Relaxed structures: AuCu7Sn8

One point defect at a time was put into AuCu7Sn8: Sn vacancy (site 2 of 4); Sn vacancy (site 3 of 4). The perfect cell has 48 atoms. Its lattice was held, and the atoms relaxed.

A neutral Sn vacancy (site 2 of 4) in AuCu7Sn8 (P-3m1), 48-atom cell, relaxed in r2SCAN:
{"group": "P31m", "cell": {"a": 7.221, "c": 20.301}, "sites": [["Au", "3c", 0, 0.666, 0.4997], ["Cu", "3c", 0, 0.6624, 0.3672], ["Cu", "3c", 0, 0.6627, 0.123], ["Cu", "3c", 0, 0.6628, 0.0006], ["Cu", "3c", 0, 0.6629, 0.2451], ["Cu", "3c", 0, 0.6664, 0.8776], ["Cu", "3c", 0, 0.6666, 0.7546], ["Cu", "3c", 0, 0.6673, 0.6321], ["Sn", "1a", 0, 0, 0.4265], ["Sn", "1a", 0, 0, 0.6937], ["Sn", "1a", 0, 0, 0.9398], ["Sn", "2b", "1/3", "2/3", 0.1838], ["Sn", "2b", "1/3", "2/3", 0.4257], ["Sn", "2b", "1/3", "2/3", 0.6936], ["Sn", "2b", "1/3", "2/3", 0.9406], ["Sn", "3c", 0, 0.3254, 0.0639], ["Sn", "3c", 0, 0.3255, 0.3039], ["Sn", "3c", 0, 0.3335, 0.5721], ["Sn", "3c", 0, 0.3335, 0.8164]]}

A neutral Sn vacancy (site 2 of 4) in AuCu7Sn8 (P-3m1), 48-atom cell, relaxed in PBEsol:
{"group": "P31m", "cell": {"a": 7.185, "c": 20.161}, "sites": [["Au", "3c", 0, 0.6663, 0.4996], ["Cu", "3c", 0, 0.6624, 0.3672], ["Cu", "3c", 0, 0.6628, 0.0007], ["Cu", "3c", 0, 0.6642, 0.1232], ["Cu", "3c", 0, 0.6643, 0.245], ["Cu", "3c", 0, 0.6666, 0.8777], ["Cu", "3c", 0, 0.6666, 0.7546], ["Cu", "3c", 0, 0.6672, 0.632], ["Sn", "1a", 0, 0, 0.4265], ["Sn", "1a", 0, 0, 0.6938], ["Sn", "1a", 0, 0, 0.9399], ["Sn", "2b", "1/3", "2/3", 0.1838], ["Sn", "2b", "1/3", "2/3", 0.426], ["Sn", "2b", "1/3", "2/3", 0.6937], ["Sn", "2b", "1/3", "2/3", 0.9405], ["Sn", "3c", 0, 0.3263, 0.064], ["Sn", "3c", 0, 0.3264, 0.3036], ["Sn", "3c", 0, 0.3335, 0.5719], ["Sn", "3c", 0, 0.3335, 0.8165]]}

A neutral Sn vacancy (site 3 of 4) in AuCu7Sn8 (P-3m1), 48-atom cell, relaxed in r2SCAN:
{"group": "P31m", "cell": {"a": 7.221, "c": 20.301}, "sites": [["Au", "3c", 0, 0.333, 0.5], ["Cu", "3c", 0, 0.3335, 0.6322], ["Cu", "3c", 0, 0.3337, 0.7549], ["Cu", "3c", 0, 0.3341, 0.3675], ["Cu", "3c", 0, 0.3372, 0.2448], ["Cu", "3c", 0, 0.3374, 0.8778], ["Cu", "3c", 0, 0.3377, 0.0001], ["Cu", "3c", 0, 0.338, 0.1223], ["Sn", "1a", 0, 0, 0.3054], ["Sn", "1a", 0, 0, 0.5729], ["Sn", "1a", 0, 0, 0.8175], ["Sn", "2b", "1/3", "2/3", 0.0611], ["Sn", "2b", "1/3", "2/3", 0.3046], ["Sn", "2b", "1/3", "2/3", 0.5726], ["Sn", "2b", "1/3", "2/3", 0.8179], ["Sn", "3c", 0, 0.6666, 0.4275], ["Sn", "3c", 0, 0.6667, 0.6938], ["Sn", "3c", 0, 0.6748, 0.9409], ["Sn", "3c", 0, 0.6751, 0.1814]]}

A neutral Sn vacancy (site 3 of 4) in AuCu7Sn8 (P-3m1), 48-atom cell, relaxed in PBEsol:
{"group": "P31m", "cell": {"a": 7.185, "c": 20.161}, "sites": [["Au", "3c", 0, 0.333, 0.5], ["Cu", "3c", 0, 0.3335, 0.6322], ["Cu", "3c", 0, 0.3336, 0.7549], ["Cu", "3c", 0, 0.3338, 0.3676], ["Cu", "3c", 0, 0.3363, 0.0003], ["Cu", "3c", 0, 0.3364, 0.1221], ["Cu", "3c", 0, 0.3372, 0.2448], ["Cu", "3c", 0, 0.3374, 0.8779], ["Sn", "1a", 0, 0, 0.3051], ["Sn", "1a", 0, 0, 0.5727], ["Sn", "1a", 0, 0, 0.8176], ["Sn", "2b", "1/3", "2/3", 0.0611], ["Sn", "2b", "1/3", "2/3", 0.3046], ["Sn", "2b", "1/3", "2/3", 0.5724], ["Sn", "2b", "1/3", "2/3", 0.8179], ["Sn", "3c", 0, 0.6666, 0.4276], ["Sn", "3c", 0, 0.6668, 0.6939], ["Sn", "3c", 0, 0.6739, 0.9412], ["Sn", "3c", 0, 0.6742, 0.1811]]}
